Relaxed structures: Pd8Te

A uniaxial stress strained Pd8Te along [110]. Positive strain is tensile. The atoms and the rest of the lattice relaxed, so that the only stress is the imposed one.

Pd8Te (I4/mmm), relaxed in PBEsol (VASP):
{"group": "I4/mmm", "cell": {"a": 8.276, "c": 3.988}, "sites": [["Pd", "8h", 0.1686, 0.1686, 0.5], ["Pd", "8i", 0, 0.3347, 0], ["Te", "2a", 0, 0, 0]]}

Pd8Te (I4/mmm), +0.75% uniaxial strain along [110], relaxed in r2SCAN (VASP):
{"group": "Fmmm", "cell": {"a": 4.051, "b": 11.708, "c": 11.869}, "sites": [["Pd", "8h", 0, 0.168, 0.5], ["Pd", "8i", 0, 0, 0.331], ["Pd", "16m", 0, 0.1673, 0.1671], ["Te", "4a", 0, 0, 0]]}

Pd8Te (I4/mmm), +0.75% uniaxial strain along [110], relaxed in PBEsol (VASP):
{"group": "Fmmm", "cell": {"a": 3.98, "b": 11.646, "c": 11.791}, "sites": [["Pd", "8h", 0, 0.1682, 0.5], ["Pd", "8i", 0, 0, 0.3311], ["Pd", "16m", 0, 0.1674, 0.1674], ["Te", "4a", 0, 0, 0]]}

Pd8Te (I4/mmm), +1.5% uniaxial strain along [110], relaxed in r2SCAN (VASP):
{"group": "Fmmm", "cell": {"a": 4.049, "b": 11.634, "c": 11.957}, "sites": [["Pd", "8h", 0, 0.1675, 0.5], ["Pd", "8i", 0, 0, 0.3305], ["Pd", "16m", 0, 0.1674, 0.167], ["Te", "4a", 0, 0, 0]]}

Pd8Te (I4/mmm), +1.5% uniaxial strain along [110], relaxed in PBEsol (VASP):
{"group": "Fmmm", "cell": {"a": 3.974, "b": 11.587, "c": 11.879}, "sites": [["Pd", "8h", 0, 0.1679, 0.5], ["Pd", "8i", 0, 0, 0.3308], ["Pd", "16m", 0, 0.1675, 0.1673], ["Te", "4a", 0, 0, 0]]}

Pd8Te (I4/mmm), +2.25% uniaxial strain along [110], relaxed in r2SCAN (VASP):
{"group": "Fmmm", "cell": {"a": 4.048, "b": 11.56, "c": 12.046}, "sites": [["Pd", "8h", 0, 0.167, 0.5], ["Pd", "8i", 0, 0, 0.33], ["Pd", "16m", 0, 0.1675, 0.167], ["Te", "4a", 0, 0, 0]]}

Pd8Te (I4/mmm), +2.25% uniaxial strain along [110], relaxed in PBEsol (VASP):
{"group": "Fmmm", "cell": {"a": 3.97, "b": 11.524, "c": 11.967}, "sites": [["Pd", "8h", 0, 0.1675, 0.5], ["Pd", "8i", 0, 0, 0.3304], ["Pd", "16m", 0, 0.1676, 0.1673], ["Te", "4a", 0, 0, 0]]}

Pd8Te (I4/mmm), +2.25% uniaxial strain along [110], other dimensions held, relaxed in r2SCAN (VASP):
{"group": "Fmmm", "cell": {"a": 4.056, "b": 11.781, "c": 12.046}, "sites": [["Pd", "8h", 0, 0.1678, 0.5], ["Pd", "8i", 0, 0, 0.3305], ["Pd", "16m", 0, 0.1675, 0.1672], ["Te", "4a", 0, 0, 0]]}

Pd8Te (I4/mmm), +2.25% uniaxial strain along [110], other dimensions held, relaxed in PBEsol (VASP):
{"group": "Fmmm", "cell": {"a": 3.988, "b": 11.703, "c": 11.967}, "sites": [["Pd", "8h", 0, 0.168, 0.5], ["Pd", "8i", 0, 0, 0.3307], ["Pd", "16m", 0, 0.1676, 0.1675], ["Te", "4a", 0, 0, 0]]}
